Relaxed structures: Al4Zr3C6

In Al4Zr3C6, every Zr atom was replaced by Ti, V or Nb. Each began in the structure of Al4Zr3C6, and the atoms and the lattice relaxed within its symmetry.

Al4Zr3C6 (R-3m), relaxed in r2SCAN (VASP):
{"group": "R-3m", "cell": {"a": 3.339, "c": 49.161}, "sites": [["Al", "6c", 0, 0, 0.148], ["Al", "6c", 0, 0, 0.2313], ["C", "6c", 0, 0, 0.0838], ["C", "6c", 0, 0, 0.1919], ["C", "6c", 0, 0, 0.3055], ["Zr", "3a", 0, 0, 0], ["Zr", "6c", 0, 0, 0.3885]]}

Al4Ti3C6 (R-3m), relaxed in PBEsol (Quantum ESPRESSO):
{"group": "R-3m", "cell": {"a": 3.204, "c": 46.822}, "sites": [["Al", "6c", 0, 0, 0.1467], ["Al", "6c", 0, 0, 0.2357], ["C", "6c", 0, 0, 0.0783], ["C", "6c", 0, 0, 0.1942], ["C", "6c", 0, 0, 0.3075], ["Ti", "3a", 0, 0, 0], ["Ti", "6c", 0, 0, 0.3846]]}

Al4V3C6 (R-3m), relaxed in PBEsol (Quantum ESPRESSO):
{"group": "R-3m", "cell": {"a": 3.164, "c": 45.382}, "sites": [["Al", "6c", 0, 0, 0.262], ["Al", "6c", 0, 0, 0.354], ["C", "6c", 0, 0, 0.1915], ["C", "6c", 0, 0, 0.3046], ["C", "6c", 0, 0, 0.4248], ["V", "3b", 0, 0, 0.5], ["V", "6c", 0, 0, 0.1196]]}

Al4Nb3C6 (R-3m), relaxed in r2SCAN (VASP):
{"group": "R-3m", "cell": {"a": 3.257, "c": 47.773}, "sites": [["Al", "6c", 0, 0, 0.2667], ["Al", "6c", 0, 0, 0.3527], ["C", "6c", 0, 0, 0.1935], ["C", "6c", 0, 0, 0.3069], ["C", "6c", 0, 0, 0.4191], ["Nb", "3b", 0, 0, 0.5], ["Nb", "6c", 0, 0, 0.1148]]}

Al4Nb3C6 (R-3m), relaxed in PBEsol (Quantum ESPRESSO):
{"group": "R-3m", "cell": {"a": 3.246, "c": 47.602}, "sites": [["Al", "6c", 0, 0, 0.2662], ["Al", "6c", 0, 0, 0.3529], ["C", "6c", 0, 0, 0.1932], ["C", "6c", 0, 0, 0.3066], ["C", "6c", 0, 0, 0.4198], ["Nb", "3b", 0, 0, 0.5], ["Nb", "6c", 0, 0, 0.1152]]}

Al4Ti3C6 (R-3m), held on the lattice of Al4Zr3C6, relaxed in r2SCAN (VASP):
{"group": "R-3m", "cell": {"a": 3.339, "c": 49.164}, "sites": [["Al", "6c", 0, 0, 0.2644], ["Al", "6c", 0, 0, 0.3537], ["C", "6c", 0, 0, 0.1926], ["C", "6c", 0, 0, 0.3057], ["C", "6c", 0, 0, 0.4214], ["Ti", "3b", 0, 0, 0.5], ["Ti", "6c", 0, 0, 0.1153]]}

Al4Ti3C6 (R-3m), held on the lattice of Al4Zr3C6, relaxed in PBEsol (Quantum ESPRESSO):
{"group": "R-3m", "cell": {"a": 3.325, "c": 48.908}, "sites": [["Al", "6c", 0, 0, 0.2635], ["Al", "6c", 0, 0, 0.3541], ["C", "6c", 0, 0, 0.1923], ["C", "6c", 0, 0, 0.3052], ["C", "6c", 0, 0, 0.4224], ["Ti", "3b", 0, 0, 0.5], ["Ti", "6c", 0, 0, 0.116]]}
